Relaxed structures: MgTiRhAl

In MgTiRhAl, every Al atom was replaced by Ga, In or Tl. Each began in the structure of MgTiRhAl, and the atoms and the lattice relaxed within its symmetry.

MgTiRhAl (F-43m), relaxed in LDA (Quantum ESPRESSO):
{"group": "F-43m", "cell": {"a": 6.141}, "sites": [["Al", "4d", 0.25, 0.25, 0.75], ["Mg", "4a", 0, 0, 0], ["Rh", "4b", 0, 0, 0.5], ["Ti", "4c", 0.25, 0.25, 0.25]]}

MgTiRhGa (F-43m), relaxed in LDA (Quantum ESPRESSO):
{"group": "F-43m", "cell": {"a": 6.109}, "sites": [["Ga", "4d", 0.25, 0.25, 0.75], ["Mg", "4a", 0, 0, 0], ["Rh", "4b", 0, 0, 0.5], ["Ti", "4c", 0.25, 0.25, 0.25]]}

MgTiRhIn (F-43m), relaxed in LDA (Quantum ESPRESSO):
{"group": "F-43m", "cell": {"a": 6.322}, "sites": [["In", "4d", 0.25, 0.25, 0.75], ["Mg", "4a", 0, 0, 0], ["Rh", "4b", 0, 0, 0.5], ["Ti", "4c", 0.25, 0.25, 0.25]]}

MgTiRhTl (F-43m), relaxed in LDA (Quantum ESPRESSO):
{"group": "F-43m", "cell": {"a": 6.374}, "sites": [["Mg", "4a", 0, 0, 0], ["Rh", "4b", 0, 0, 0.5], ["Ti", "4c", 0.25, 0.25, 0.25], ["Tl", "4d", 0.25, 0.25, 0.75]]}

MgTiRhIn (F-43m), held on the lattice of MgTiRhAl, relaxed in LDA (Quantum ESPRESSO):
{"group": "F-43m", "cell": {"a": 6.141}, "sites": [["In", "4d", 0.25, 0.25, 0.75], ["Mg", "4a", 0, 0, 0], ["Rh", "4b", 0, 0, 0.5], ["Ti", "4c", 0.25, 0.25, 0.25]]}
